Computed properties of Co2Ru2GeSi3 (Pm)

This crystal was built from Co2Ni2GeSi3 (Pm; itself made from NiSi by substitution) by replacing Ni by Ru.

How was it computed?
We optimised the atoms and lattice with plane-wave PBEsol in VASP, keeping the symmetry. We then ran LAK (VASP) on the result. For comparison we relaxed it with the machine-learned potential SevenNet-l3i5.

Computing times, on virtual CPUs of a shared server
Method | k-points | One run
PBEsol (VASP) | 7×11×6 | 2.5 min on 12 CPUs
LAK (VASP) | 7×11×6 | 6.8 min on 12 CPUs
SevenNet-l3i5 | n/a | under 1 s on 1 CPU
One run is the wall time to compute the 8-atom cell from scratch, at fixed geometry with those k-points, plus any analysis of its bands, orbitals and charges, which differs between methods.

The density of states is a broadened average over interpolated bands, and can be 20% or more from the value at the Fermi level itself. The spins were started parallel, and another order may lie lower.

Where are the atoms?
The crystal is monoclinic (Pm). Its primitive cell in fractional coordinates:
a, b, c = 5.624, 2.941, 6.122 Å; α, β, γ = 90°, 89.92°, 90°
Si 0.189 0 0.4526
Si 0.3161 0.5 0.9329
Si 0.686 0 0.0426
Co 0.4983 0 0.6988
Co 0.0159 0 0.8099
Ru 0.4909 0.5 0.3016
Ru 0.9939 0.5 0.1892
Ge 0.8099 0.5 0.5724

What does the calculation predict?
Property | Method and value
Formation energy (eV/atom) | PBEsol gives −0.515, SevenNet-l3i5 gives −0.482
Spin moment per atom (μB) | PBEsol gives 0.13, LAK gives 0.25
Volume per atom (Å³) | PBEsol gives 12.66, SevenNet-l3i5 gives 13.14
Bulk modulus (GPa) | SevenNet-l3i5 gives 185
Density of states at E_F (states/eV per atom) | PBEsol gives 0.64, LAK gives 0.41

It has no band gap in PBEsol, and the states at the Fermi level are mainly Co d and Ru d.

What is known of its stability?
At 0 K, SevenNet-l3i5 finds no imaginary vibration in a supercell of 16 atoms.